Relaxed structures: Ti3IrSi4

In Ti3IrSi4, every Ir atom was replaced by Co or Pt. Each began in the structure of Ti3IrSi4, and the atoms and the lattice relaxed within its symmetry.

Ti3IrSi4 (Pm), relaxed in PBE (SIESTA):
{"group": "Pm", "cell": {"a": 4.946, "b": 3.794, "c": 6.257, "beta": 91.64}, "sites": [["Ir", "1b", 0.1251, 0.5, 0.828], ["Si", "1a", 0.1452, 0, 0.5585], ["Si", "1a", 0.345, 0, 0.0325], ["Si", "1b", 0.6491, 0.5, 0.9492], ["Si", "1b", 0.8595, 0.5, 0.4551], ["Ti", "1a", 0.6401, 0, 0.6748], ["Ti", "1a", 0.8616, 0, 0.178], ["Ti", "1b", 0.3745, 0.5, 0.3238]]}

Ti3CoSi4 (Pm), relaxed in PBE (SIESTA):
{"group": "Pm", "cell": {"a": 4.941, "b": 3.698, "c": 6.232, "beta": 92.86}, "sites": [["Co", "1b", 0.1204, 0.5, 0.8292], ["Si", "1a", 0.1534, 0, 0.5751], ["Si", "1a", 0.3292, 0, 0.017], ["Si", "1b", 0.6466, 0.5, 0.9454], ["Si", "1b", 0.8676, 0.5, 0.4615], ["Ti", "1a", 0.649, 0, 0.6746], ["Ti", "1a", 0.8589, 0, 0.1778], ["Ti", "1b", 0.3749, 0.5, 0.3194]]}

Ti3PtSi4 (Pm), relaxed in PBE (SIESTA):
{"group": "Pm", "cell": {"a": 4.98, "b": 3.736, "c": 6.474, "beta": 91.15}, "sites": [["Pt", "1b", 0.1183, 0.5, 0.8438], ["Si", "1a", 0.1458, 0, 0.5549], ["Si", "1a", 0.3508, 0, 0.0373], ["Si", "1b", 0.6449, 0.5, 0.948], ["Si", "1b", 0.8577, 0.5, 0.4491], ["Ti", "1a", 0.6402, 0, 0.6732], ["Ti", "1a", 0.8629, 0, 0.1785], ["Ti", "1b", 0.3794, 0.5, 0.3152]]}
